Relaxed structures from a DFT study of interstitial Si in InAs (F-43m)

They can include metastable forms, forms that only their symmetry keeps from distorting, and reference structures, such as a clean host or a free molecule. Many lattices were held, and may come from another functional.

A supercell with the defect (32 As, 32 In and 1 Si atoms, charge +2), relaxed in r2SCAN:
65
Lattice="0 12.2627 0 -12.2627 0 0 0 0 12.2627" pbc="T T T"
In -6.131 -0.001 0.019
In -9.188 3.074 0.009
In -3.096 3.095 0.032
In -6.131 6.131 0.011
In 0 6.131 0.019
In -9.166 9.166 0.031
In -3.074 9.188 0.008
In 0 0 0.157
As -4.601 1.529 1.537
As -7.662 4.601 1.535
As -1.529 4.601 1.537
As -10.733 7.661 1.536
As -4.601 7.662 1.535
As -7.661 10.733 1.536
As -10.701 1.561 1.566
As -1.561 10.701 1.565
In -9.179 -0.001 3.066
In -3.084 -0.001 3.067
In -6.131 3.076 3.066
In 0.001 3.084 3.066
In -9.186 6.131 3.066
In -3.077 6.131 3.066
In -6.132 9.186 3.066
In 0 9.179 3.065
As -7.66 1.528 4.596
As -1.561 1.561 4.566
As -10.732 4.6 4.596
As -4.6 4.6 4.597
As -7.662 7.661 4.597
As -1.529 7.66 4.595
As -10.702 10.701 4.566
As -4.601 10.731 4.596
In 0 -0.001 5.974
In -6.13 -0.001 6.113
In -9.165 3.095 6.101
In -3.074 3.074 6.123
In -6.131 6.131 6.121
In 0.001 6.13 6.113
In -9.188 9.188 6.123
In -3.096 9.164 6.101
As -4.631 1.561 7.636
As -1.561 4.631 7.636
As -10.701 7.631 7.636
As -7.631 10.702 7.636
As -10.77 1.492 7.705
As -7.661 4.601 7.668
As -4.601 7.66 7.668
As -1.492 10.77 7.705
In -9.039 0 9.197
In -3.223 0 9.197
Si 0 -0.001 9.197
In -6.131 3.084 9.198
In 0 3.222 9.197
In -9.178 6.131 9.197
In -3.084 6.131 9.198
In 0 9.039 9.197
In -6.131 9.179 9.197
As -1.492 1.492 10.689
As -4.601 4.6 10.728
As -7.661 7.661 10.727
As -10.77 10.77 10.689
As -7.631 1.56 10.759
As -10.702 4.631 10.758
As -1.561 7.631 10.758
As -4.631 10.701 10.758

A supercell with the defect (108 As, 108 In and 1 Si atoms, charge +2), relaxed in r2SCAN:
217
Lattice="0 18.3941 0 -18.3941 0 0 0 0 18.3941" pbc="T T T"
In -6.164 0.004 0.018
In -15.317 3.077 0.01
In -9.198 3.072 0.006
In -3.102 3.104 0.036
In -12.257 6.137 0.005
In -6.135 6.135 0.007
In -0.004 6.165 0.017
In -15.322 9.196 0.006
In -9.197 9.197 0.004
In -3.072 9.198 0.006
In -18.39 12.23 0.018
In -12.259 12.26 0.007
In -6.137 12.257 0.006
In -15.29 15.292 0.036
In -9.196 15.322 0.006
In -3.077 15.317 0.012
In -12.23 18.39 0.018
In 0 0 0.171
As -10.721 1.539 1.545
As -4.601 1.52 1.535
As -13.79 4.604 1.539
As -7.664 4.6 1.535
As -1.52 4.601 1.536
As -16.855 7.674 1.545
As -10.728 7.666 1.537
As -4.601 7.663 1.535
As -13.794 10.73 1.535
As -7.667 10.727 1.537
As -1.54 10.72 1.546
As -16.874 13.793 1.535
As -10.731 13.793 1.535
As -4.606 13.789 1.54
As -13.793 16.874 1.536
As -7.674 16.855 1.546
As -16.83 1.564 1.58
As -1.564 16.83 1.58
In -9.197 0 3.077
In -3.084 0.004 3.099
In -12.257 3.071 3.071
In -6.134 3.072 3.069
In -0.004 3.083 3.099
In -15.323 6.137 3.071
In -9.197 6.134 3.069
In -3.072 6.135 3.069
In -12.259 9.197 3.069
In -6.135 9.196 3.069
In 0 9.197 3.077
In -15.321 12.259 3.069
In -9.198 12.259 3.069
In -3.071 12.257 3.072
In -18.39 15.31 3.099
In -12.259 15.322 3.069
In -6.137 15.323 3.072
In -15.311 18.39 3.099
As -13.784 1.539 4.608
As -7.665 1.535 4.599
As -1.536 1.535 4.607
As -16.855 4.61 4.608
As -10.729 4.602 4.601
As -4.601 4.6 4.598
As -13.793 7.666 4.601
As -7.666 7.664 4.6
As -1.536 7.664 4.599
As -16.859 10.73 4.599
As -10.73 10.729 4.6
As -4.603 10.727 4.601
As -13.794 13.794 4.598
As -7.667 13.791 4.601
As -1.54 13.783 4.609
As -16.86 16.858 4.608
As -10.731 16.858 4.6
As -4.611 16.855 4.608
In -12.252 0.001 6.131
In -6.142 0 6.132
In -0.001 0 6.131
In -15.322 3.072 6.13
In -9.197 3.07 6.131
In -3.071 3.072 6.132
In -12.259 6.135 6.132
In -6.135 6.135 6.131
In 0.001 6.142 6.131
In -15.324 9.197 6.131
In -9.197 9.197 6.131
In -3.07 9.197 6.131
In -12.259 12.259 6.131
In -6.135 12.259 6.132
In 0.001 12.252 6.131
In -15.322 15.323 6.132
In -9.197 15.325 6.132
In -3.072 15.322 6.131
As -16.859 1.535 7.654
As -10.73 1.535 7.664
As -4.61 1.539 7.655
As -13.794 4.6 7.665
As -7.666 4.602 7.663
As -1.539 4.61 7.655
As -16.859 7.664 7.664
As -10.729 7.665 7.663
As -4.602 7.666 7.663
As -13.792 10.728 7.663
As -7.666 10.729 7.664
As -1.536 10.729 7.665
As -16.855 13.784 7.655
As -10.728 13.792 7.663
As -4.601 13.793 7.665
As -13.784 16.856 7.655
As -7.665 16.858 7.665
As -1.536 16.859 7.656
In -15.311 0.005 9.163
In -9.197 0.001 9.187
In -18.389 3.083 9.163
In -12.259 3.073 9.194
In -6.136 3.071 9.191
In -15.321 6.135 9.193
In -9.197 6.135 9.193
In -3.071 6.137 9.192
In -12.259 9.197 9.193
In -6.135 9.197 9.194
In 0.001 9.198 9.187
In -15.323 12.258 9.191
In -9.197 12.259 9.194
In -3.072 12.259 9.193
In -12.257 15.323 9.192
In -6.134 15.322 9.194
In -0.004 15.311 9.164
In -3.083 18.39 9.164
As -13.792 1.519 10.727
As -7.673 1.539 10.718
As -1.564 1.564 10.682
As -16.875 4.602 10.727
As -10.73 4.6 10.728
As -4.604 4.604 10.724
As -13.794 7.664 10.728
As -7.666 7.666 10.727
As -1.539 7.673 10.718
As -16.855 10.721 10.718
As -10.729 10.728 10.727
As -4.6 10.73 10.728
As -13.79 13.79 10.724
As -7.664 13.794 10.728
As -1.52 13.792 10.727
As -16.83 16.831 10.682
As -10.721 16.856 10.718
As -4.602 16.874 10.728
In -18.392 0.003 12.091
In -12.229 0.005 12.245
In -15.29 3.104 12.225
In -18.389 6.166 12.245
In -0.004 12.23 12.245
In -3.102 15.292 12.224
In -6.165 18.39 12.246
In -9.196 3.072 12.256
In -3.076 3.077 12.252
In -12.259 6.135 12.255
In -6.136 6.137 12.257
In -15.322 9.198 12.256
In -9.197 9.197 12.258
In -3.071 9.196 12.256
In -12.257 12.258 12.257
In -6.135 12.26 12.256
In -15.317 15.319 12.252
In -9.198 15.323 12.256
As -16.899 1.495 13.833
As -10.72 1.535 13.793
As -4.646 1.564 13.765
As -13.792 4.602 13.81
As -7.673 4.61 13.789
As -1.563 4.647 13.765
As -16.859 7.674 13.793
As -10.73 7.664 13.793
As -4.61 7.673 13.79
As -13.784 10.721 13.789
As -7.664 10.73 13.793
As -1.536 10.721 13.794
As -16.83 13.749 13.764
As -10.721 13.784 13.79
As -4.601 13.793 13.808
As -13.747 16.831 13.764
As -7.673 16.858 13.794
As -1.489 16.905 13.835
In -15.157 0.003 15.326
In -9.196 0 15.329
In -3.236 0 15.328
In -12.229 3.083 15.323
In -6.165 3.083 15.333
In -18.391 3.237 15.326
In -9.197 6.142 15.327
In -15.311 6.166 15.323
In -3.083 6.165 15.333
In -12.252 9.198 15.327
In -6.142 9.197 15.328
In 0 9.198 15.329
In -15.311 12.23 15.333
In -3.084 12.23 15.324
In -9.197 12.252 15.328
In 0 15.158 15.328
In -12.229 15.311 15.333
In -6.164 15.31 15.324
Si -0.003 18.391 15.331
As -1.489 1.494 16.817
As -4.602 4.601 16.849
As -13.793 13.792 16.849
As -16.9 16.905 16.817
As -7.673 1.535 16.864
As -13.747 1.564 16.892
As -16.83 4.647 16.892
As -10.721 4.61 16.867
As -13.784 7.673 16.867
As -7.665 7.664 16.865
As -1.536 7.673 16.864
As -16.859 10.721 16.864
As -10.731 10.729 16.865
As -4.611 10.72 16.868
As -1.565 13.748 16.893
As -7.674 13.783 16.868
As -4.646 16.83 16.893
As -10.721 16.859 16.864

A supercell with the defect (32 As, 32 In and 1 Si atoms, charge +2), relaxed in HSE06 with r2SCAN's correction to the forces for the k-mesh:
65
Lattice="0 12.2189 0 -12.2189 0 0 0 0 12.2189" pbc="T T T"
In -6.109 -0.001 0.017
In -9.157 3.062 0.01
In -3.095 3.093 0.04
In -6.11 6.109 0.012
In -0.001 6.109 0.017
In -9.126 9.124 0.04
In -3.063 9.156 0.008
In 0 0.001 0.151
As -4.585 1.523 1.532
As -7.634 4.585 1.529
As -1.522 4.588 1.531
As -10.696 7.633 1.531
As -4.583 7.636 1.528
As -7.631 10.697 1.53
As -10.664 1.555 1.559
As -1.553 10.667 1.556
In -9.147 -0.001 3.056
In -6.11 3.065 3.055
In -0.001 3.072 3.056
In -9.154 6.109 3.055
In -3.068 6.109 3.056
In -0.001 9.148 3.055
In -6.111 9.151 3.055
In -3.071 12.217 3.056
As -7.632 1.525 4.577
As -1.553 1.554 4.552
As -10.694 4.587 4.577
As -4.584 4.585 4.58
As -7.634 7.635 4.58
As -1.522 7.634 4.576
As -10.664 10.665 4.551
As -4.586 10.696 4.576
In 0.001 0 5.96
In -6.11 -0.001 6.093
In -9.128 3.091 6.073
In -3.064 3.062 6.102
In -6.11 6.109 6.099
In -0.001 6.108 6.093
In -3.095 9.124 6.071
In -9.157 9.154 6.102
As -4.613 1.555 7.61
As -7.632 4.587 7.639
As -1.553 4.613 7.61
As -10.664 7.605 7.61
As -4.586 7.633 7.641
As -7.606 10.666 7.609
As -10.723 1.495 7.669
As -1.494 10.725 7.668
In -9.015 0 9.164
In -3.206 0 9.164
Si -0.001 -0.001 9.165
In -6.111 3.071 9.166
In 0 3.204 9.164
In -9.147 6.108 9.165
In -3.071 6.109 9.165
In 0 9.013 9.164
In -6.11 9.148 9.164
As -1.494 1.496 10.658
As -7.606 1.554 10.718
As -10.664 4.613 10.718
As -4.585 4.588 10.686
As -7.631 7.634 10.686
As -1.552 7.608 10.717
As -10.723 10.725 10.658
As -4.611 10.666 10.717

A supercell with the defect (32 As, 32 In and 1 Si atoms, charge +2), relaxed in PBEsol with r2SCAN's correction to the forces for the k-mesh:
65
Lattice="0 12.2452 0 -12.2452 0 0 0 0 12.2452" pbc="T T T"
In -6.123 -0.001 0.018
In -9.177 3.069 0.008
In -3.093 3.092 0.032
In -6.123 6.122 0.012
In -0.001 6.122 0.018
In -9.153 9.152 0.032
In -3.07 9.176 0.008
In -0.001 -0.001 0.15
As -4.595 1.528 1.534
As -7.651 4.594 1.532
As -1.527 4.596 1.534
As -10.717 7.65 1.534
As -4.593 7.652 1.532
As -7.649 10.718 1.534
As -10.686 1.559 1.562
As -1.558 10.687 1.562
In -9.167 -0.001 3.062
In -3.08 -0.001 3.062
In -6.123 3.073 3.062
In -0.001 3.078 3.062
In -9.173 6.122 3.062
In -3.074 6.122 3.062
In -6.123 9.172 3.062
In -0.001 9.166 3.062
As -7.649 1.528 4.588
As -1.558 1.559 4.559
As -10.717 4.596 4.588
As -4.593 4.594 4.59
As -1.527 7.65 4.588
As -7.651 7.652 4.59
As -10.686 10.687 4.559
As -4.595 10.718 4.588
In -0.001 -0.001 5.974
In -6.123 -0.001 6.105
In -9.153 3.092 6.092
In -3.07 3.069 6.115
In -6.123 6.122 6.111
In -0.001 6.122 6.105
In -9.177 9.176 6.115
In -3.093 9.152 6.092
As -4.624 1.559 7.625
As -1.558 4.625 7.625
As -10.686 7.622 7.625
As -7.62 10.687 7.625
As -10.751 1.494 7.689
As -7.649 4.596 7.656
As -4.595 7.65 7.656
As -1.493 10.752 7.689
In -9.035 -0.001 9.184
In -3.211 -0.001 9.184
Si 0 0 9.184
In -6.123 3.078 9.184
In -0.001 3.21 9.184
In -9.167 6.122 9.184
In -3.08 6.122 9.184
In -0.001 9.034 9.184
In -6.123 9.166 9.184
As -1.493 1.494 10.677
As -7.62 1.559 10.742
As -10.686 4.625 10.742
As -4.595 4.596 10.711
As -7.649 7.65 10.711
As -1.558 7.622 10.742
As -4.624 10.687 10.742
As -10.751 10.752 10.677
